Cubic Ba2InPO6 from first principles

This crystal was derived from Ba2InSbO6 (Fm-3m) by replacing Sb by P.

Structure relaxed by r2SCAN in our DFT code. Relaxed separately: the hybrid HSE06 (our DFT code), PBEsol (our DFT code) and the hybrid HISS+SOC (our DFT code).

Computing times, on virtual CPUs of a shared AMD EPYC server
Method | k-points | One run
r2SCAN (our DFT code) | 6×6×6 | 22 s on 1 CPU
r2SCAN (VASP) | 6×6×6 | not given
PBEsol (our DFT code) | 6×6×6 | 14 s on 1 CPU
OFR2 (VASP) | 6×6×6 | not given
LAK (VASP) | 6×6×6 | not given
HSE06 (our DFT code) | 3×3×3 | 22 s on 1 CPU
HISS+SOC (our DFT code) | 3×3×3 | 80 s on 2 CPUs
One run is the wall time to compute the 10-atom cell from scratch, at fixed geometry with those k-points, plus any analysis of its bands, orbitals and charges, which differs between methods. Semilocal runs correct the energies, forces and stresses of HSE06 (our DFT code) and HISS+SOC (our DFT code) for a coarse k-mesh, and a single run's time leaves them out.

The formation energy's elemental references include orthorhombic P. HISS is a doubly range-separated hybrid on PBE, with exact exchange only at middle range. The HSE06 k-mesh is coarse, which can put its gap about 0.1 eV off.

The crystal is cubic (Fm-3m). Its primitive cell in extended XYZ format, in Å:
10
Lattice="0 3.9542 3.9542 3.9542 0 3.9542 3.9542 3.9542 0" pbc="T T T"
O 2.195 3.954 3.954
O 5.714 3.954 3.954
O 3.954 2.195 3.954
O 3.954 5.714 3.954
O 3.954 3.954 2.195
O 3.954 3.954 5.714
In 0 0 0
P 3.954 3.954 3.954
Ba 1.977 1.977 1.977
Ba 5.931 5.931 5.931

In has 6 O at 2.19 Å; P has 6 O at 1.76 Å.

Property | r2SCAN | HSE06 | PBEsol | HISS+SOC
Band gap (eV) | 1.16 | 2.30 | 0.61 | 3.57
Formation energy (eV/atom) | −2.433 | −2.251 | −2.318 | n/a
Volume per atom (Å³) | 12.36 | 12.23 | 12.21 | 12.04
Bulk modulus (GPa) | n/a | n/a | 162 | n/a
Harmonic-mean electron mass (m_e) | 0.216 | 0.245 | 0.182 | 0.286
Shear modulus (GPa) | n/a | n/a | 96 | n/a
Debye temperature from elasticity (K) | n/a | n/a | 531 | n/a
Highest TO phonon at Γ (cm⁻¹) | 742 | n/a | 738 | n/a

In r2SCAN the gap is direct; the valence edge is mainly O p; the conduction edge is mainly In s and O s. The cohesive energies that follow leave out zero-point motion and spin-orbit coupling. Auxiliary-field quantum Monte Carlo (AFQMC, in our DFT code with VASP) gives a cohesive energy of 5.11 ± 0.09 eV/atom at the r2SCAN geometry, while PBEsol gives 5.42, r2SCAN gives 5.10, Hartree-Fock gives 2.88 and the RPA on Hartree-Fock's orbitals gives 4.65.

At 0 K, r2SCAN finds no imaginary vibration at the zone centre.